Crystal record: TaTi3Si2Ge2 (Pmmm)

TaTi3Si2Ge2 was derived from HfTi3Si2Ge2 (Pmm2; itself made from TiSi by substitution) by replacing Hf by Ta.

Method
GPAW relaxed the cell in PBE, with GPAW's PBE PAW data sets, plane waves to 550 eV, Gaussian smearing of 0.1 eV. That geometry also served for SCAN (VASP). A copy was also relaxed with the machine-learned potential PET-OMAD-S and BLYP (VASP).

Computing times, on virtual CPUs of a shared server
Method | k-points | One run
PBE (GPAW) | 10×5×8 | 2 min on 8 CPUs
BLYP (VASP) | 10×5×8 | not given
SCAN (VASP) | 10×5×8 | not given
PET-OMAD-S | n/a | under 1 s on 1 CPU
One run is the wall time to compute the 8-atom cell from scratch, at fixed geometry with those k-points, plus any analysis of its bands, orbitals and charges, which differs between methods.

The density of states is a broadened average over interpolated bands, and can be 20% or more from the value at the Fermi level itself.

Structure
data_TaTi3Si2Ge2
_symmetry_space_group_name_H-M 'Pmmm'
_symmetry_Int_Tables_number 47
_cell_length_a 3.652
_cell_length_b 4.578
_cell_length_c 7.545
_cell_angle_alpha 90
_cell_angle_beta 90
_cell_angle_gamma 90
loop_
_atom_site_label
_atom_site_fract_x
_atom_site_fract_y
_atom_site_fract_z
Si1 0.5 0.5 0.2505
Ti1 0 0.5 0.5
Ti2 0.5 0 0
Ti3 0 0.5 0
Ge1 0 0 0.2442
Ta1 0.5 0 0.5

Properties
Property | Method and value
Formation energy (eV/atom) | PBE gives −0.391, PET-OMAD-S gives −0.476, BLYP gives −0.201
Volume per atom (Å³) | PBE gives 15.77, PET-OMAD-S gives 15.21, BLYP gives 16.75
Bulk modulus (GPa) | PET-OMAD-S gives 139
Density of states at E_F (states/eV per atom) | PBE gives 0.62, SCAN gives 0.54, BLYP gives 0.62

It has no band gap in PBE, and the states at the Fermi level are mainly Ti d.

Stability
At 0 K, PET-OMAD-S finds it unstable, with imaginary vibration at the zone centre (down to 41i cm⁻¹).